LuAlS3 (C2/m)

LuAlS3 was built from InAlO3 (C2/m; itself made from Al2O3 by substitution) by replacing In by Lu, then replacing O by S.

We optimised the atoms and lattice with plane-wave PBE in VASP, keeping the symmetry. We then ran the hybrid PBE0@PBE (GPAW) on the result. For comparison we relaxed it with the machine-learned potential MACE-MPA-0.

Computing times, on virtual CPUs of a shared server
Method | k-points | One run
PBE (VASP) | 7×3×7 | not given
PBE0@PBE (GPAW) | 4×2×4 | 11 min on 6 CPUs
MACE-MPA-0 | n/a | under 1 s on 1 CPU
One run is the wall time to compute the 10-atom cell from scratch, at fixed geometry with those k-points, plus any analysis of its bands, orbitals and charges, which differs between methods.

The formation energy's elemental references include the S8 molecule.

Monoclinic, C2/m (No. 12), with a = 13.484 Å, b = 3.766 Å, c = 8.634 Å, β = 106.0°
S 4i (0.2098, 0, 0.156), 4i (0.4965, 0, 0.205), 4i (0.1530, 0, 0.521)
Al 4i (0.3348, 0, 0.646)
Lu 4i (0.1380, 0, 0.829)

Lu has 6 S at 2.57 to 2.76 Å; Al has 6 S at 2.29 to 2.72 Å.

At 0 K, MACE-MPA-0 finds it unstable against strain.

Method | Band gap (eV) | Formation energy (eV/atom) | Volume per atom (Å³) | Harmonic-mean hole mass (m_e)
PBE | 1.83 | −1.453 | 21.08 | 0.55
PBE0@PBE | 3.50 | n/a | n/a | n/a
MACE-MPA-0 | n/a | −1.494 | 21.00 | n/a

In PBE the gap is indirect; the valence edge is mainly S p; the conduction edge is mainly Lu d, Al s and S p.